Crystal record: Zr2CuAl (Pmmm)

This crystal was derived from Zr2ZnAl (Pmmm) by replacing Zn by Cu.

Method
We optimised the atoms and lattice with plane-wave r2SCAN in our DFT code, keeping the symmetry. For comparison we relaxed it with PBEsol (our DFT code).

Computing times, on virtual CPUs of a shared AMD EPYC server
Method | k-points | One run
r2SCAN (our DFT code) | 12×9×6 | 34 s on 1 CPU
PBEsol (our DFT code) | 12×9×6 | 18 s on 1 CPU
MS-B86bl (VASP) | 12×9×6 | not given
SCAN (GPAW) | 12×9×6 | not given
HSE06 (our DFT code) | 10×7×5 | 46 s on 2 CPUs
RPA@r2SCAN (VASP) | n/a | not given
One run is the wall time to compute the 4-atom cell from scratch, at fixed geometry with those k-points, plus any analysis of its bands, orbitals and charges, which differs between methods. The RPA's time for a cell covers about twenty starts of its program, on the primitive cell and several k-meshes, which count as one run.

The plasma energy is the unscreened one, from the bands' slopes on the Fermi surface, which was sampled on a fine grid of its own, and not on the k-mesh. It is not the plasmon's energy, which is shifted by transitions between bands. Among metals that have been measured, Drude fits to optical data mostly come within 10% of such values for simple and noble metals. They are up to about 40% lower for transition metals and their compounds, and lower still for strongly correlated ones. The mean over directions is a root mean square. The product ρλ of resistivity and mean free path follows from the Fermi surface alone, which was sampled on a fine grid of its own, and not on the k-mesh. It assumes one mean free path λ for all electrons, and gives neither ρ nor λ by itself. The smaller it is, the less resistivity a thin film's or wire's surfaces add. As a guide to real films it is rough: among metals that have been measured, fits to resistivity against thickness match it for some, and are larger for most, at times tenfold. The mean over directions is a harmonic one.

Structure
The crystal is orthorhombic (Pmmm). Its primitive cell in POSCAR format:
Zr2CuAl
1.0
3.1764 0 0
0 3.9769 0
0 0 5.7332
Al Cu Zr
1 1 2
Direct
0.5 0.5 0.5
0.5 0.5 0
0 0 0.2439
0 0 0.7561

Stability
At 0 K, PBEsol finds an imaginary vibration in a supercell of 96 atoms, which may only come from too few k-points, though PBEsol in the program VASP finds no imaginary vibration at the zone centre. The RPA's numerical error is about 5 meV per atom in a crystal with a clear gap and 15 in one without, or at times three times that, so it doesn't resolve smaller differences. In RPA@r2SCAN (VASP), at the r2SCAN geometry, this crystal's formation energy from the elements is −0.249 eV/atom.

Properties
Property | r2SCAN | PBEsol
Formation energy (eV/atom) | −0.271 | −0.267
Volume per atom (Å³) | 18.11 | 17.64
Drude plasma energy (mean over directions), in eV | 5.02 | 5.11
Resistivity times mean free path, ρλ (mean over directions), in 10⁻¹⁶ Ω m² | 10.5 | 9.6

It has no band gap in r2SCAN, and the states at the Fermi level are mainly Zr d. It has none in HSE06 either. The machine-learned potential SevenNet-0 has no result, as its cell changes shape by over a third as it relaxes.